Relaxed structures: Ga5AlP4As2

In Ga5AlP4As2, every P atom was replaced by N or Sb. Each began in the structure of Ga5AlP4As2, and the atoms and the lattice relaxed within its symmetry.

Ga5AlP4As2 (Cm), relaxed in r2SCAN (VASP):
{"group": "Cm", "cell": {"a": 17.017, "b": 3.908, "c": 7.817, "beta": 103.25}, "sites": [["Al", "2a", 0.001, 0, 0.5081], ["As", "2a", 0.2487, 0, 0.3762], ["As", "2a", 0.4183, 0.5, 0.2077], ["Ga", "2a", 0.0029, 0, 0.9944], ["Ga", "2a", 0.1617, 0.5, 0.3322], ["Ga", "2a", 0.168, 0.5, 0.8324], ["Ga", "2a", 0.3312, 0, 0.1592], ["Ga", "2a", 0.3352, 0, 0.6733], ["P", "2a", 0.0822, 0.5, 0.5456], ["P", "2a", 0.0844, 0.5, 0.038], ["P", "2a", 0.2495, 0, 0.8723], ["P", "2a", 0.417, 0.5, 0.7106]]}

Ga5AlP4As2 (Cm), relaxed in PBEsol (VASP):
{"group": "Cm", "cell": {"a": 16.988, "b": 3.902, "c": 7.804, "beta": 103.25}, "sites": [["Al", "2a", 0.499, 0.5, 0.4915], ["As", "2a", 0.0815, 0, 0.793], ["As", "2a", 0.2513, 0.5, 0.6239], ["Ga", "2a", 0.1649, 0.5, 0.3263], ["Ga", "2a", 0.1687, 0.5, 0.841], ["Ga", "2a", 0.3319, 0, 0.1673], ["Ga", "2a", 0.3386, 0, 0.668], ["Ga", "2a", 0.4969, 0.5, 0.0063], ["P", "2a", 0.0834, 0, 0.2891], ["P", "2a", 0.2506, 0.5, 0.1276], ["P", "2a", 0.4156, 0, 0.9623], ["P", "2a", 0.4175, 0, 0.4538]]}

Ga5AlP4As2 (Cm), relaxed in LDA (SIESTA):
{"group": "Cm", "cell": {"a": 16.916, "b": 3.886, "c": 7.772, "beta": 103.27}, "sites": [["Al", "2a", 0.001, 0, 0.5082], ["As", "2a", 0.2487, 0, 0.3762], ["As", "2a", 0.4186, 0.5, 0.2076], ["Ga", "2a", 0.003, 0, 0.9938], ["Ga", "2a", 0.1614, 0.5, 0.3323], ["Ga", "2a", 0.168, 0.5, 0.8326], ["Ga", "2a", 0.3314, 0, 0.1592], ["Ga", "2a", 0.3351, 0, 0.6736], ["P", "2a", 0.0822, 0.5, 0.5459], ["P", "2a", 0.0844, 0.5, 0.0378], ["P", "2a", 0.2494, 0, 0.8725], ["P", "2a", 0.4167, 0.5, 0.7104]]}

Ga5AlN4As2 (Cm), relaxed in PBEsol (VASP):
{"group": "Cm", "cell": {"a": 14.696, "b": 3.373, "c": 7.083, "beta": 102.7}, "sites": [["Al", "2a", 0.0081, 0, 0.5551], ["As", "2a", 0.2432, 0, 0.3823], ["As", "2a", 0.4296, 0.5, 0.2153], ["Ga", "2a", 0.018, 0, 0.9731], ["Ga", "2a", 0.1275, 0.5, 0.3201], ["Ga", "2a", 0.1711, 0.5, 0.8205], ["Ga", "2a", 0.316, 0, 0.1193], ["Ga", "2a", 0.3478, 0, 0.6995], ["N", "2a", 0.0744, 0.5, 0.5716], ["N", "2a", 0.091, 0.5, 0.0155], ["N", "2a", 0.249, 0, 0.8525], ["N", "2a", 0.4242, 0.5, 0.7252]]}

Ga5AlN4As2 (Cm), relaxed in LDA (SIESTA):
{"group": "Cm", "cell": {"a": 14.61, "b": 3.369, "c": 7.03, "beta": 102.7}, "sites": [["Al", "2a", 0.0078, 0, 0.5541], ["As", "2a", 0.2428, 0, 0.3831], ["As", "2a", 0.4294, 0.5, 0.215], ["Ga", "2a", 0.0181, 0, 0.9728], ["Ga", "2a", 0.1285, 0.5, 0.3209], ["Ga", "2a", 0.1714, 0.5, 0.8201], ["Ga", "2a", 0.3164, 0, 0.1204], ["Ga", "2a", 0.3479, 0, 0.6997], ["N", "2a", 0.0738, 0.5, 0.571], ["N", "2a", 0.091, 0.5, 0.0159], ["N", "2a", 0.2488, 0, 0.8525], ["N", "2a", 0.424, 0.5, 0.7246]]}

Ga5AlSb4As2 (Cm), relaxed in PBEsol (VASP):
{"group": "Cm", "cell": {"a": 18.369, "b": 4.23, "c": 8.456, "beta": 103.32}, "sites": [["Al", "2a", 0.4984, 0.5, 0.4829], ["As", "2a", 0.254, 0, 0.3721], ["As", "2a", 0.4128, 0.5, 0.2108], ["Ga", "2a", 0.1633, 0.5, 0.836], ["Ga", "2a", 0.178, 0.5, 0.3342], ["Ga", "2a", 0.3294, 0, 0.6545], ["Ga", "2a", 0.3366, 0, 0.1776], ["Ga", "2a", 0.4934, 0.5, 0.0132], ["Sb", "2a", 0.0808, 0.5, 0.0507], ["Sb", "2a", 0.0869, 0.5, 0.5334], ["Sb", "2a", 0.25, 0, 0.8789], ["Sb", "2a", 0.4163, 0.5, 0.7057]]}

Ga5AlSb4As2 (Cm), relaxed in LDA (SIESTA):
{"group": "Cm", "cell": {"a": 18.265, "b": 4.205, "c": 8.405, "beta": 103.3}, "sites": [["Al", "2a", 0.0013, 0, 0.5165], ["As", "2a", 0.0869, 0, 0.7885], ["As", "2a", 0.2462, 0.5, 0.6279], ["Ga", "2a", 0.0067, 0, 0.9875], ["Ga", "2a", 0.1634, 0.5, 0.8225], ["Ga", "2a", 0.1705, 0.5, 0.3452], ["Ga", "2a", 0.3223, 0, 0.6659], ["Ga", "2a", 0.3366, 0, 0.1641], ["Sb", "2a", 0.0836, 0, 0.2949], ["Sb", "2a", 0.2499, 0.5, 0.1209], ["Sb", "2a", 0.4134, 0, 0.4665], ["Sb", "2a", 0.4192, 0, 0.9496]]}
